Relaxed structures: HfTiNi2Cu2In2

One point defect at a time was put into HfTiNi2Cu2In2: Ti-on-Ni antisite; Ti-on-Hf antisite. The perfect cell has 32 atoms. Its lattice was held, and the atoms relaxed.

HfTiNi2Cu2In2 (P-4m2), relaxed in r2SCAN+rVV10:
{"group": "P-4m2", "cell": {"a": 4.366, "c": 6.205}, "sites": [["Cu", "2g", 0, 0.5, 0.739], ["Hf", "1a", 0, 0, 0], ["In", "1b", 0.5, 0.5, 0], ["In", "1d", 0, 0, 0.5], ["Ni", "2g", 0, 0.5, 0.2587], ["Ti", "1c", 0.5, 0.5, 0.5]]}

A neutral Ti-on-Ni antisite in HfTiNi2Cu2In2 (P-4m2), 32-atom cell, spin-polarized, relaxed in r2SCAN:
32
Lattice="8.7647 0 0 0 -8.7647 0 -4.3824 -4.3824 -6.2292" pbc="T T T"
Hf 0 -8.754 -6.22
In -2.163 -6.574 -6.207
In 2.163 -6.574 -6.207
Hf 0 -4.394 -6.22
Ni 0 -10.956 -4.607
Ti 4.382 -10.956 -4.592
Cu -2.238 -8.825 -4.609
Cu 2.238 -8.825 -4.609
Ni 0 -6.574 -4.633
Ni 4.382 -6.574 -4.633
Cu -2.238 -4.322 -4.609
Cu 2.238 -4.322 -4.609
In 0 -8.725 -3.138
In 4.382 -8.683 -3.07
Ti -2.178 -6.574 -3.128
Ti 2.178 -6.574 -3.128
In 4.382 -4.465 -3.07
In 0 -4.422 -3.138
Ti -2.111 -2.191 -3.056
Ti 2.111 -2.191 -3.056
Cu 4.382 -2.191 -1.674
Ni 2.187 -8.774 -1.617
Ni 6.578 -8.774 -1.617
Cu 4.382 -6.574 -1.592
Ni 2.187 -4.373 -1.617
Ni 6.578 -4.373 -1.617
Cu 0 -2.191 -1.648
Cu 0 -6.574 -1.533
Hf 0 -4.3 -0.059
Hf 0 -0.083 -0.059
In 2.236 -6.574 -0.049
In 6.529 -6.574 -0.049

A neutral Ti-on-Ni antisite in HfTiNi2Cu2In2 (P-4m2), 32-atom cell, spin-polarized, relaxed in PBEsol:
32
Lattice="8.718 0 0 0 -8.718 0 -4.359 -4.359 -6.1968" pbc="T T T"
Hf 0 -8.709 -6.189
In -2.151 -6.539 -6.175
In 2.151 -6.539 -6.175
Hf 0 -4.368 -6.189
Ni 0 -10.898 -4.584
Ti 4.359 -10.898 -4.573
Cu -2.227 -8.782 -4.586
Cu 2.227 -8.782 -4.586
Ni 0 -6.539 -4.606
Ni 4.359 -6.539 -4.605
Cu -2.227 -4.295 -4.586
Cu 2.227 -4.295 -4.586
In 0 -8.679 -3.121
In 4.359 -8.644 -3.058
Ti -2.168 -6.539 -3.11
Ti 2.168 -6.539 -3.11
In 0 -4.398 -3.121
In 4.359 -4.433 -3.058
Ti -2.101 -2.18 -3.039
Ti 2.101 -2.18 -3.039
Cu 4.359 -2.18 -1.669
Ni 2.177 -8.724 -1.607
Ni 6.541 -8.724 -1.607
Cu 4.359 -6.539 -1.586
Ni 2.177 -4.353 -1.607
Ni 6.541 -4.353 -1.607
Cu 0 -2.18 -1.64
Cu 0 -6.539 -1.522
Hf 0 -4.274 -0.059
Hf 0 -0.085 -0.059
In 2.221 -6.539 -0.045
In 6.497 -6.539 -0.045

A neutral Ti-on-Ni antisite in HfTiNi2Cu2In2 (P-4m2), 32-atom cell, spin-polarized, relaxed in r2SCAN+rVV10:
32
Lattice="8.7323 0 0 0 -8.7323 0 -4.3661 -4.3661 -6.2046" pbc="T T T"
Hf 0 -8.721 -6.195
In -2.156 -6.549 -6.183
In 2.156 -6.549 -6.183
Hf 0 -4.377 -6.195
Ni 0 -10.915 -4.589
Ti 4.366 -10.915 -4.575
Cu -2.228 -8.791 -4.591
Cu 2.228 -8.791 -4.591
Ni 0 -6.549 -4.614
Ni 4.366 -6.549 -4.614
Cu -2.228 -4.308 -4.591
Cu 2.228 -4.308 -4.591
In 0 -8.693 -3.125
In 4.366 -8.651 -3.058
Ti -2.17 -6.549 -3.115
Ti 2.17 -6.549 -3.115
In 0 -4.405 -3.125
In 4.366 -4.447 -3.058
Ti -2.105 -2.183 -3.045
Ti 2.105 -2.183 -3.045
Cu 4.366 -2.183 -1.666
Ni 2.179 -8.741 -1.61
Ni 6.553 -8.741 -1.61
Cu 4.366 -6.549 -1.586
Ni 2.179 -4.357 -1.61
Ni 6.553 -4.357 -1.61
Cu 0 -2.183 -1.64
Cu 0 -6.549 -1.528
Hf 0 -4.285 -0.057
Hf 0 -0.081 -0.057
In 2.228 -6.549 -0.049
In 6.504 -6.549 -0.049

A neutral Ti-on-Hf antisite in HfTiNi2Cu2In2 (P-4m2), 32-atom cell, relaxed in r2SCAN:
{"group": "I-4m2", "cell": {"a": 8.765, "c": 12.458}, "sites": [["Cu", "8i", 0, 0.2459, 0.3723], ["Cu", "8i", 0, 0.2494, 0.8696], ["Hf", "2a", 0, 0, 0], ["Hf", "4f", 0, 0.5, 0.0002], ["In", "2c", 0, 0.5, 0.25], ["In", "2d", 0, 0.5, 0.75], ["In", "4e", 0, 0, 0.2513], ["In", "8g", 0.2488, 0.2488, 0.5], ["Ni", "8i", 0, 0.2468, 0.6271], ["Ni", "8i", 0, 0.2495, 0.1294], ["Ti", "2b", 0, 0, 0.5], ["Ti", "8h", 0.2495, 0.2505, 0.25]]}

A neutral Ti-on-Hf antisite in HfTiNi2Cu2In2 (P-4m2), 32-atom cell, relaxed in PBEsol:
{"group": "I-4m2", "cell": {"a": 8.718, "c": 12.394}, "sites": [["Cu", "8i", 0, 0.246, 0.3723], ["Cu", "8i", 0, 0.2494, 0.8697], ["Hf", "2a", 0, 0, 0], ["Hf", "4f", 0, 0.5, 0.0002], ["In", "2c", 0, 0.5, 0.25], ["In", "2d", 0, 0.5, 0.75], ["In", "4e", 0, 0, 0.2513], ["In", "8g", 0.2487, 0.2487, 0.5], ["Ni", "8i", 0, 0.2469, 0.6271], ["Ni", "8i", 0, 0.2495, 0.1292], ["Ti", "2b", 0, 0, 0.5], ["Ti", "8h", 0.2495, 0.2505, 0.25]]}

A neutral Ti-on-Hf antisite in HfTiNi2Cu2In2 (P-4m2), 32-atom cell, relaxed in r2SCAN+rVV10:
{"group": "I-4m2", "cell": {"a": 8.732, "c": 12.409}, "sites": [["Cu", "8i", 0, 0.2459, 0.3723], ["Cu", "8i", 0, 0.2494, 0.8696], ["Hf", "2a", 0, 0, 0], ["Hf", "4f", 0, 0.5, 0.0002], ["In", "2c", 0, 0.5, 0.25], ["In", "2d", 0, 0.5, 0.75], ["In", "4e", 0, 0, 0.2513], ["In", "8g", 0.2488, 0.2488, 0.5], ["Ni", "8i", 0, 0.2468, 0.6271], ["Ni", "8i", 0, 0.2495, 0.1293], ["Ti", "2b", 0, 0, 0.5], ["Ti", "8h", 0.2495, 0.2505, 0.25]]}
